Relaxed structures: PtAl2

Films of PtAl2 with (311) faces were cut to different thicknesses. Each has the bulk's composition, and bare surfaces. The in-plane lattice was held at the bulk's, and all atoms relaxed.

The (311) surface of PtAl2 (Fm-3m), 3.6 Å film, relaxed in r2SCAN:
6
Lattice="4.1749 0 0 -2.0875 6.9233 0 0 0 15.6668" pbc="T T F"
Al 0 6.269 6.587
Pt 0 3.814 7.044
Al 0 1.282 7.571
Al 2.087 3.124 8.096
Pt 2.087 0.592 8.623
Al 0 5.06 9.079

The (311) surface of PtAl2 (Fm-3m), 3.6 Å film, relaxed in PBEsol:
6
Lattice="4.1694 0 0 -2.0847 6.9142 0 0 0 15.6668" pbc="T T F"
Al 0 6.255 6.585
Pt 0 3.802 7.039
Al 0 1.276 7.561
Al 2.085 3.124 8.105
Pt 2.085 0.598 8.628
Al 0 5.059 9.081

The (311) surface of PtAl2 (Fm-3m), 7.1 Å film, relaxed in r2SCAN:
12
Lattice="4.1749 0 0 -2.0875 6.9233 0 0 0 19.2224" pbc="T T F"
Al 0 6.243 6.628
Pt 0 3.847 7.055
Al 0 1.369 7.512
Al 2.087 3.228 8.226
Pt 2.087 0.666 8.696
Al 0 5.048 9.216
Al 2.087 6.911 10.007
Pt 2.087 4.37 10.527
Al 2.087 1.807 10.996
Al 0 3.666 11.711
Pt 0 1.188 12.167
Al 2.087 5.716 12.595

The (311) surface of PtAl2 (Fm-3m), 7.1 Å film, relaxed in PBEsol:
12
Lattice="4.1694 0 0 -2.0847 6.9142 0 0 0 19.2224" pbc="T T F"
Al 0 6.238 6.625
Pt 0 3.842 7.06
Al 0 1.357 7.478
Al 2.085 3.226 8.222
Pt 2.085 0.672 8.703
Al 0 5.042 9.221
Al 2.085 6.901 10.001
Pt 2.085 4.356 10.519
Al 2.085 1.803 11.001
Al 0 3.671 11.744
Pt 0 1.187 12.162
Al 2.085 5.705 12.597

The (311) surface of PtAl2 (Fm-3m), 10.7 Å film, relaxed in r2SCAN:
18
Lattice="4.1749 0 0 -2.0875 6.9233 0 0 0 22.7781" pbc="T T F"
Al 0 6.254 6.635
Pt 0 3.85 7.033
Al 0 1.367 7.499
Al 2.087 3.242 8.219
Pt 2.087 0.682 8.683
Al 0 5.051 9.216
Al 0 0.015 10.068
Pt 2.087 4.413 10.492
Al 2.087 1.906 10.945
Al 0 3.758 11.833
Pt 0 1.251 12.286
Al 2.087 5.65 12.71
Al 2.087 0.614 13.562
Pt 0 4.982 14.095
Al 0 2.422 14.559
Al 2.087 4.298 15.279
Pt 2.087 1.814 15.746
Al 0 6.333 16.143

The (311) surface of PtAl2 (Fm-3m), 14.2 Å film, relaxed in r2SCAN:
24
Lattice="4.1749 0 0 -2.0875 6.9233 0 0 0 26.3338" pbc="T T F"
Al 0 6.28 6.638
Pt 0 3.872 7.041
Al 0 1.376 7.48
Al 2.087 3.255 8.222
Pt 2.087 0.705 8.686
Al 0 5.071 9.221
Al 0 0.03 10.055
Pt 2.087 4.433 10.486
Al 2.087 1.923 10.944
Al 0 3.788 11.824
Pt 0 1.268 12.27
Al 2.087 5.671 12.727
Al 2.087 0.623 13.606
Pt 0 5.026 14.064
Al 0 2.506 14.509
Al 2.087 4.371 15.39
Pt 2.087 1.861 15.848
Al 0 6.264 16.279
Al 0 1.223 17.113
Pt 2.087 5.589 17.648
Al 2.087 3.039 18.112
Al 0 4.918 18.854
Pt 0 2.422 19.293
Al 0 0.014 19.696

The (311) surface of PtAl2 (Fm-3m), 14.2 Å film, relaxed in PBEsol:
24
Lattice="4.1694 0 0 -2.0847 6.9142 0 0 0 26.3338" pbc="T T F"
Al 0 6.27 6.636
Pt 0 3.866 7.05
Al 0 1.373 7.465
Al 2.085 3.255 8.228
Pt 2.085 0.708 8.694
Al 0 5.07 9.227
Al 0 0.032 10.055
Pt 2.085 4.429 10.492
Al 2.085 1.922 10.946
Al 0 3.784 11.829
Pt 0 1.266 12.269
Al 2.085 5.664 12.73
Al 2.085 0.622 13.604
Pt 0 5.02 14.065
Al 0 2.502 14.505
Al 2.085 4.364 15.388
Pt 2.085 1.857 15.842
Al 0 6.254 16.278
Al 0 1.216 17.107
Pt 2.085 5.578 17.64
Al 2.085 3.03 18.106
Al 0 4.913 18.868
Pt 0 2.419 19.284
Al 0 0.015 19.698
